Crystal record: Sc2LiAgS4 (Ima2)

Sc2LiAgS4 was built from ScAgSe2 (P-421m) by replacing 50% of the Ag by Li in an ordered pattern, then replacing Se by S.

We optimised the atoms and lattice with plane-wave HSE06 in VASP, keeping the symmetry. We then ran MS2 (VASP) on the result. For comparison we relaxed it with r2SCAN (VASP) and the machine-learned potential MACE-MPA-0+D3(BJ).

Computing times, on virtual CPUs of a shared Intel Xeon server
Method | k-points | One run
HSE06 (VASP) | 2×2×2 | 5.8 min on 12 CPUs
r2SCAN (VASP) | 4×4×4 | 3.2 min on 4 CPUs
MS2 (VASP) | 4×4×4 | 5.1 min on 4 CPUs
TASK (VASP) | 4×4×4 | 15 min on 4 CPUs
r2SCANh (VASP) | 2×2×2 | 5.6 min on 16 CPUs
MACE-MPA-0+D3(BJ) | n/a | under 1 s on 1 CPU
One run is the wall time to compute the 16-atom cell from scratch, at fixed geometry with those k-points, plus any analysis of its bands, orbitals and charges, which differs between methods. Semilocal runs correct the energies, forces and stresses of HSE06 (VASP) and r2SCANh (VASP) for a coarse k-mesh, and a single run's time leaves them out.

The formation energy's elemental references include the S8 molecule. The HSE06 k-mesh is coarse, which can put its gap about 0.05 eV off. A review of the runs doubts the harmonic-mean electron mass from HSE06 (VASP), as the k-points may have missed a band edge, or a crossing of bands.

Orthorhombic, Ima2 (No. 46), with a = 8.917 Å, b = 8.901 Å, c = 7.573 Å
Sc 4b (3/4, 0.243, 0.381), 4b (1/4, 0.255, 0.119)
S 8c (0.552, 0.239, 0.130), 4b (1/4, 0.053, 0.363), 4b (1/4, 0.449, 0.375)
Li 4a (0, 0, 0.987)
Ag 4a (0, 0, 0.514)

Li has 4 S at 2.43 Å; Sc has 6 S at 2.58 to 2.74 Å; Ag has 4 S at 2.53 to 2.55 Å.

Property | HSE06 | r2SCAN | MACE-MPA-0+D3(BJ) | MS2
Band gap (eV) | 1.83 | 1.14 | n/a | 1.15
Formation energy (eV/atom) | −1.619 | −1.680 | −1.588 | n/a
Volume per atom (Å³) | 18.78 | 18.85 | 18.10 | n/a
Harmonic-mean electron mass (m_e) | 0.953 | 0.707 | n/a | 0.724
Harmonic-mean hole mass (m_e) | 0.67 | 0.70 | n/a | 0.70

In HSE06 the valence edge is mainly S p and Ag d; the conduction edge is mainly Sc d. LDA in the program GPAW has no result, as it didn't converge within the allowed steps.

At 0 K, MACE-MPA-0+D3(BJ) finds a vibration that is very soft or unstable.